Relaxed structures: GaBO3

One point defect at a time was put into GaBO3: B vacancy; Ga vacancy; Li interstitial. The perfect cell has 40 atoms. Its lattice was held, and the atoms relaxed.

A neutral B vacancy in GaBO3 (R-3c), 40-atom cell, spin-polarized, relaxed in PBE:
{"group": "R32", "cell": {"a": 9.252, "c": 14.426}, "sites": [["B", "3a", 0, 0, 0], ["B", "9d", 0, 0.4981, 0], ["B", "9e", 0, 0.4996, 0.5], ["Ga", "6c", 0, 0, 0.2508], ["Ga", "18f", 0.0038, 0.5031, 0.2511], ["O", "9d", 0, 0.3488, 0], ["O", "9d", 0, 0.85, 0], ["O", "9e", 0, 0.157, 0.5], ["O", "9e", 0, 0.6498, 0.5], ["O", "18f", 0.0168, 0.1836, 0.8331], ["O", "18f", 0.0189, 0.8349, 0.3332]]}

A neutral Ga vacancy in GaBO3 (R-3c), 40-atom cell, spin-polarized, relaxed in PBE:
{"group": "R-3", "cell": {"a": 9.252, "c": 14.426}, "sites": [["B", "6c", 0, 0, 0.2498], ["B", "18f", 0.0008, 0.5005, 0.2509], ["Ga", "3a", 0, 0, 0], ["Ga", "9d", 0, 0.5, 0.5], ["Ga", "9e", 0, 0.5, 0], ["O", "18f", 0.0015, 0.1502, 0.7511], ["O", "18f", 0.0024, 0.3527, 0.2461], ["O", "18f", 0.0161, 0.1817, 0.0838], ["O", "18f", 0.0164, 0.8251, 0.593]]}

A neutral Li interstitial in GaBO3 (R-3c), 40-atom cell, relaxed in PBE:
{"group": "R3", "cell": {"a": 9.252, "c": 14.426}, "sites": [["B", "3a", 0, 0, 0.2545], ["B", "3a", 0, 0, 0.7309], ["B", "9b", 0.0039, 0.5036, 0.247], ["B", "9b", 0.1682, 0.3391, 0.0861], ["Ga", "3a", 0, 0, 0.0267], ["Ga", "3a", 0, 0, 0.4996], ["Ga", "9b", 0.0009, 0.5002, 0.9993], ["Ga", "9b", 0.1659, 0.8295, 0.8353], ["Li", "3a", 0, 0, 0.8663], ["O", "9b", 0.0001, 0.851, 0.253], ["O", "9b", 0.0008, 0.1488, 0.7437], ["O", "9b", 0.0021, 0.6479, 0.7467], ["O", "9b", 0.0136, 0.8337, 0.5818], ["O", "9b", 0.0177, 0.191, 0.0938], ["O", "9b", 0.0205, 0.3356, 0.5856], ["O", "9b", 0.1601, 0.6838, 0.5746], ["O", "9b", 0.1666, 0.4869, 0.0842]]}
